Relaxed structures: TiFe2Sn

Biaxial strain was applied to TiFe2Sn in the (001) plane. Positive strain is tensile. The atoms and the rest of the lattice relaxed, so that the only stress is the imposed one.

TiFe2Sn (Fm-3m), relaxed in rSCAN (GPAW):
{"group": "Fm-3m", "cell": {"a": 5.992}, "sites": [["Fe", "8c", 0.25, 0.25, 0.25], ["Sn", "4b", 0, 0, 0.5], ["Ti", "4a", 0, 0, 0]]}

TiFe2Sn (Fm-3m), relaxed in vdW-DF-cx (SIESTA):
{"group": "Fm-3m", "cell": {"a": 5.993}, "sites": [["Fe", "8c", 0.25, 0.25, 0.25], ["Sn", "4b", 0, 0, 0.5], ["Ti", "4a", 0, 0, 0]]}

TiFe2Sn (Fm-3m), -0.8% biaxial strain in the (001) plane, relaxed in r2SCAN (VASP):
{"group": "I4/mmm", "cell": {"a": 4.205, "c": 6.027}, "sites": [["Fe", "4d", 0, 0.5, 0.25], ["Sn", "2b", 0, 0, 0.5], ["Ti", "2a", 0, 0, 0]]}

TiFe2Sn (Fm-3m), -0.8% biaxial strain in the (001) plane, relaxed in PBEsol (GPAW):
{"group": "I4/mmm", "cell": {"a": 4.186, "c": 6.004}, "sites": [["Fe", "4d", 0, 0.5, 0.25], ["Sn", "2b", 0, 0, 0.5], ["Ti", "2a", 0, 0, 0]]}

TiFe2Sn (Fm-3m), -0.8% biaxial strain in the (001) plane, relaxed in rSCAN (GPAW):
{"group": "I4/mmm", "cell": {"a": 4.203, "c": 6.026}, "sites": [["Fe", "4d", 0, 0.5, 0.25], ["Sn", "2b", 0, 0, 0.5], ["Ti", "2a", 0, 0, 0]]}

TiFe2Sn (Fm-3m), -1.6% biaxial strain in the (001) plane, relaxed in r2SCAN (VASP):
{"group": "I4/mmm", "cell": {"a": 4.171, "c": 6.061}, "sites": [["Fe", "4d", 0, 0.5, 0.25], ["Sn", "2b", 0, 0, 0.5], ["Ti", "2a", 0, 0, 0]]}

TiFe2Sn (Fm-3m), -1.6% biaxial strain in the (001) plane, relaxed in PBEsol (GPAW):
{"group": "I4/mmm", "cell": {"a": 4.152, "c": 6.043}, "sites": [["Fe", "4d", 0, 0.5, 0.25], ["Sn", "2b", 0, 0, 0.5], ["Ti", "2a", 0, 0, 0]]}

TiFe2Sn (Fm-3m), -2.4% biaxial strain in the (001) plane, relaxed in r2SCAN (VASP):
{"group": "I4/mmm", "cell": {"a": 4.137, "c": 6.098}, "sites": [["Fe", "4d", 0, 0.5, 0.25], ["Sn", "2b", 0, 0, 0.5], ["Ti", "2a", 0, 0, 0]]}

TiFe2Sn (Fm-3m), -2.4% biaxial strain in the (001) plane, relaxed in PBEsol (GPAW):
{"group": "I4/mmm", "cell": {"a": 4.119, "c": 6.086}, "sites": [["Fe", "4d", 0, 0.5, 0.25], ["Sn", "2b", 0, 0, 0.5], ["Ti", "2a", 0, 0, 0]]}

TiFe2Sn (Fm-3m), -2.4% biaxial strain in the (001) plane, relaxed in vdW-DF-cx (SIESTA):
{"group": "I4/mmm", "cell": {"a": 4.136, "c": 6.121}, "sites": [["Fe", "4d", 0, 0.5, 0.25], ["Sn", "2b", 0, 0, 0.5], ["Ti", "2a", 0, 0, 0]]}

TiFe2Sn (Fm-3m), -2.4% biaxial strain in the (001) plane, other dimensions held, relaxed in r2SCAN (VASP):
{"group": "I4/mmm", "cell": {"a": 4.137, "c": 5.995}, "sites": [["Fe", "4d", 0, 0.5, 0.25], ["Sn", "2b", 0, 0, 0.5], ["Ti", "2a", 0, 0, 0]]}

TiFe2Sn (Fm-3m), -2.4% biaxial strain in the (001) plane, other dimensions held, relaxed in PBEsol (GPAW):
{"group": "I4/mmm", "cell": {"a": 4.119, "c": 5.968}, "sites": [["Fe", "4d", 0, 0.5, 0.25], ["Sn", "2b", 0, 0, 0.5], ["Ti", "2a", 0, 0, 0]]}

TiFe2Sn (Fm-3m), -2.4% biaxial strain in the (001) plane, other dimensions held, relaxed in rSCAN (GPAW):
{"group": "I4/mmm", "cell": {"a": 4.135, "c": 5.992}, "sites": [["Fe", "4d", 0, 0.5, 0.25], ["Sn", "2b", 0, 0, 0.5], ["Ti", "2a", 0, 0, 0]]}
